Computed properties of Ti4AlC2Te (P-6m2)

Ti4AlC2Te was built from Hf4AlC2Se (P-6m2) by replacing Hf by Ti, then replacing Se by Te.

r2SCAN: meta-GGA DFT (VASP), gave the structure
PBEsol: plane-wave DFT (VASP), relaxed for itself
PET-OMAD-S: machine-learned potential, relaxed for itself
LDA: plane-wave DFT (Quantum ESPRESSO), relaxed for itself

Computing times, on virtual CPUs of a shared Intel Xeon server
Method | k-points | One run
r2SCAN (VASP) | 14×14×3 | not given
r2SCAN (GPAW) | 14×14×3 | 3.4 min on 8 CPUs
PBEsol (VASP) | 14×14×3 | not given
LDA (Quantum ESPRESSO) | 14×14×3 | not given
r2SCAN+rVV10 (VASP) | 14×14×3 | not given
OFR2 (VASP) | 14×14×3 | not given
PET-OMAD-S | n/a | under 1 s on 1 CPU
One run is the wall time to compute the 8-atom cell from scratch, at fixed geometry with those k-points, plus any analysis of its bands, orbitals and charges, which differs between methods.

The formation energy's elemental references include diamond-cubic C. The density of states is a broadened average over interpolated bands, and can be 20% or more from the value at the Fermi level itself.

{"space_group": "P-6m2 (No. 187)", "abc_angstrom": [3.209, 3.209, 13.075], "angles": [90, 90, 120], "sites": [["C", "2h", 0.3333, 0.6667, 0.2553], ["Al", "1e", 0.6667, 0.3333, 0], ["Te", "1b", 0, 0, 0.5], ["Ti", "2i", 0.6667, 0.3333, 0.3394], ["Ti", "2g", 0, 0, 0.171]]}

At 0 K, PET-OMAD-S finds no imaginary vibration in a supercell of 32 atoms.

Formation energy (eV/atom): r2SCAN gives −0.786, PBEsol gives −0.751, PET-OMAD-S gives −0.746
Volume per atom (Å³): r2SCAN gives 14.57, PBEsol gives 14.21, PET-OMAD-S gives 14.23, LDA gives 13.90
Bulk modulus (GPa): PET-OMAD-S gives 134
Density of states at E_F (states/eV per atom): r2SCAN gives 0.30, PBEsol gives 0.31, LDA gives 0.31

It has no band gap in r2SCAN, and the states at the Fermi level are mainly Ti d.